AgCaLaTeO6 (F-43m)

AgCaLaTeO6 was derived from LiBaPrTeO6 (F-43m) by replacing Pr by La, then replacing Li by Ag, then replacing Ba by Ca.

Method
r2SCAN: meta-GGA DFT (our DFT code), gave the structure
PBE: plane-wave DFT (our DFT code), relaxed for itself
MACE-MPA-0: machine-learned potential, relaxed for itself

Computing times, on virtual CPUs of a shared Intel Xeon (Granite Rapids) server
Method | k-points | One run
r2SCAN (our DFT code) | 5×5×5 | 26 s on 1 CPU
r2SCAN (GPAW) | 5×5×5 | not given
PBE (our DFT code) | 5×5×5 | 10 s on 1 CPU
MACE-MPA-0 | n/a | under 1 s on 1 CPU
One run is the wall time to compute the 10-atom cell from scratch, at fixed geometry with those k-points, plus any analysis of its bands, orbitals and charges, which differs between methods.

A machine-learned potential finds that this structure, once disturbed, distorts and gains at least 258 meV per atom. Spin-orbit coupling is left out of the properties listed below, though the crystal holds Te.

Structure
The crystal is cubic (F-43m). Its primitive cell in extended XYZ format, in Å:
10
Lattice="0 4.1219 4.1219 4.1219 0 4.1219 4.1219 4.1219 0" pbc="T T T"
Ag 0 0 0
O 2.216 4.122 4.122
O 4.122 4.122 6.027
O 4.122 6.027 4.122
O 4.122 2.216 4.122
O 4.122 4.122 2.216
O 6.027 4.122 4.122
Te 4.122 4.122 4.122
Ca 6.183 6.183 6.183
La 2.061 2.061 2.061

Ag has 6 O at 2.22 Å; Te has 6 O at 1.91 Å.

Stability
At 0 K, PBE finds it unstable, with imaginary vibration at the zone centre (down to 260i cm⁻¹).

Properties
Band gap (eV): r2SCAN gives 0.66, PBE gives 0.02
Formation energy (eV/atom): r2SCAN gives −1.897, PBE gives −1.659, MACE-MPA-0 gives −1.856
Volume per atom (Å³): r2SCAN gives 14.01, PBE gives 14.42, MACE-MPA-0 gives 14.35
Harmonic-mean electron mass (m_e): r2SCAN gives 0.404
Highest TO phonon at Γ (cm⁻¹): PBE gives 653, MACE-MPA-0 gives 688

In r2SCAN the valence edge is mainly Ag d and O p. mBJ in the program VASP has no result, as it failed a test of convergence.